Relaxed structures: Cu3SbS4

A uniaxial stress strained Cu3SbS4 along [110]. Positive strain is tensile. The atoms and the rest of the lattice relaxed, so that the only stress is the imposed one.

Cu3SbS4 (I-42m), relaxed in r2SCAN (VASP):
{"group": "I-42m", "cell": {"a": 5.37, "c": 10.742}, "sites": [["Cu", "2a", 0, 0, 0], ["Cu", "4d", 0, 0.5, 0.25], ["S", "8i", 0.2384, 0.2384, 0.8684], ["Sb", "2b", 0, 0, 0.5]]}

Cu3SbS4 (I-42m), -1.6% uniaxial strain along [110], relaxed in r2SCAN (VASP):
{"group": "Fmm2", "cell": {"a": 7.473, "b": 7.596, "c": 10.85}, "sites": [["Cu", "4a", 0, 0, 0.0007], ["Cu", "8b", 0.25, 0.25, 0.2511], ["S", "8c", 0, 0.238, 0.1305], ["S", "8d", 0.2383, 0, 0.8677], ["Sb", "4a", 0, 0, 0.5006]]}

Cu3SbS4 (I-42m), -1.6% uniaxial strain along [110], relaxed in PBEsol (VASP):
{"group": "Fmm2", "cell": {"a": 7.434, "b": 7.562, "c": 10.755}, "sites": [["Cu", "4a", 0, 0, 0.0007], ["Cu", "8b", 0.25, 0.25, 0.2511], ["S", "8c", 0, 0.233, 0.1324], ["S", "8d", 0.2339, 0, 0.8657], ["Sb", "4a", 0, 0, 0.5009]]}

Cu3SbS4 (I-42m), -0.8% uniaxial strain along [110], relaxed in r2SCAN (VASP):
{"group": "Fmm2", "cell": {"a": 7.534, "b": 7.595, "c": 10.797}, "sites": [["Cu", "4a", 0, 0, 0.0004], ["Cu", "8b", 0.25, 0.25, 0.2506], ["S", "8c", 0, 0.2382, 0.131], ["S", "8d", 0.2384, 0, 0.8681], ["Sb", "4a", 0, 0, 0.5003]]}

Cu3SbS4 (I-42m), -0.8% uniaxial strain along [110], relaxed in PBEsol (VASP):
{"group": "Fmm2", "cell": {"a": 7.494, "b": 7.558, "c": 10.701}, "sites": [["Cu", "4a", 0, 0, 0.0003], ["Cu", "8b", 0.25, 0.25, 0.2505], ["S", "8c", 0, 0.2333, 0.133], ["S", "8d", 0.2338, 0, 0.8661], ["Sb", "4a", 0, 0, 0.5005]]}

Cu3SbS4 (I-42m), +0.8% uniaxial strain along [110], relaxed in r2SCAN (VASP):
{"group": "Fmm2", "cell": {"a": 7.594, "b": 7.655, "c": 10.686}, "sites": [["Cu", "4a", 0, 0, 0.0003], ["Cu", "8b", 0.25, 0.25, 0.2506], ["S", "8c", 0, 0.2384, 0.1313], ["S", "8d", 0.2386, 0, 0.8678], ["Sb", "4a", 0, 0, 0.5004]]}

Cu3SbS4 (I-42m), +0.8% uniaxial strain along [110], relaxed in PBEsol (VASP):
{"group": "Fmm2", "cell": {"a": 7.551, "b": 7.615, "c": 10.593}, "sites": [["Cu", "4a", 0, 0, 0.0002], ["Cu", "8b", 0.25, 0.25, 0.2505], ["S", "8c", 0, 0.2334, 0.1332], ["S", "8d", 0.234, 0, 0.8659], ["Sb", "4a", 0, 0, 0.5006]]}

Cu3SbS4 (I-42m), +1.6% uniaxial strain along [110], relaxed in r2SCAN (VASP):
{"group": "Fmm2", "cell": {"a": 7.593, "b": 7.716, "c": 10.633}, "sites": [["Cu", "4a", 0, 0, 0.0006], ["Cu", "8b", 0.25, 0.25, 0.251], ["S", "8c", 0, 0.2383, 0.131], ["S", "8d", 0.239, 0, 0.8673], ["Sb", "4a", 0, 0, 0.5008]]}

Cu3SbS4 (I-42m), +1.6% uniaxial strain along [110], relaxed in PBEsol (VASP):
{"group": "Fmm2", "cell": {"a": 7.548, "b": 7.676, "c": 10.538}, "sites": [["Cu", "4a", 0, 0, 0.0005], ["Cu", "8b", 0.25, 0.25, 0.251], ["S", "8c", 0, 0.2331, 0.1329], ["S", "8d", 0.2344, 0, 0.8653], ["Sb", "4a", 0, 0, 0.5012]]}

Cu3SbS4 (I-42m), +1.6% uniaxial strain along [110], other dimensions held, relaxed in r2SCAN (VASP):
{"group": "Fmm2", "cell": {"a": 7.595, "b": 7.716, "c": 10.742}, "sites": [["Cu", "4a", 0, 0, 0.0006], ["Cu", "8b", 0.25, 0.25, 0.251], ["S", "8c", 0, 0.2384, 0.1308], ["S", "8d", 0.2391, 0, 0.8676], ["Sb", "4a", 0, 0, 0.5008]]}

Cu3SbS4 (I-42m), +1.6% uniaxial strain along [110], other dimensions held, relaxed in PBEsol (VASP):
{"group": "Fmm2", "cell": {"a": 7.555, "b": 7.676, "c": 10.647}, "sites": [["Cu", "4a", 0, 0, 0.0005], ["Cu", "8b", 0.25, 0.25, 0.2509], ["S", "8c", 0, 0.2332, 0.1328], ["S", "8d", 0.2344, 0, 0.8656], ["Sb", "4a", 0, 0, 0.501]]}
